Sn2Se3S (R-3m)

This crystal was built from SnS2 (Fd-3m) by replacing 75% of the S by Se in an ordered pattern.

How was it computed?
Our DFT code relaxed the cell in PBE, with our DFT code's soft PAW datasets, plane waves to 420 eV, Gaussian smearing of 0.02 eV. That geometry also served for mBJ (VASP). A copy was also relaxed with the machine-learned potential SevenNet-l3i5.

Computing times, on virtual CPUs of a shared Intel Xeon (Granite Rapids) server
Method | k-points | One run
PBE (our DFT code) | 4×4×4 | 71 s on 1 CPU
mBJ (VASP) | 4×4×4 | not given
SevenNet-l3i5 | n/a | under 1 s on 1 CPU
One run is the wall time to compute the 12-atom cell from scratch, at fixed geometry with those k-points, plus any analysis of its bands, orbitals and charges, which differs between methods.

The formation energy's elemental references include the S8 molecule.

Where are the atoms?
The crystal is trigonal, R-3m (No. 166, hexagonal axes), with a = 7.669 Å, c = 19.255 Å. Its sites are Se 18h (0.1679, 0.3359, 0.0831); S 6c (0, 0, 0.2400); Sn 9d (0, 1/2, 1/2), 3a (0, 0, 0).

What is known of its stability?
At 0 K, PBE finds no imaginary vibration at the zone centre.

What does the calculation predict?
Band gap (eV): PBE gives 0.36, mBJ gives 0.98
Formation energy (eV/atom): PBE gives −0.341, SevenNet-l3i5 gives −0.340
Volume per atom (Å³): PBE gives 27.24, SevenNet-l3i5 gives 27.54
Bulk modulus (GPa): PBE gives 32, SevenNet-l3i5 gives 29
Harmonic-mean electron mass (m_e): PBE gives 0.310, mBJ gives 0.387
Shear modulus (GPa): PBE gives 20, SevenNet-l3i5 gives 14
Debye temperature from elasticity (K): PBE gives 218, SevenNet-l3i5 gives 184

In PBE the gap is nearly direct; the valence edge is mainly Se p; the conduction edge is mainly Se p and Sn s.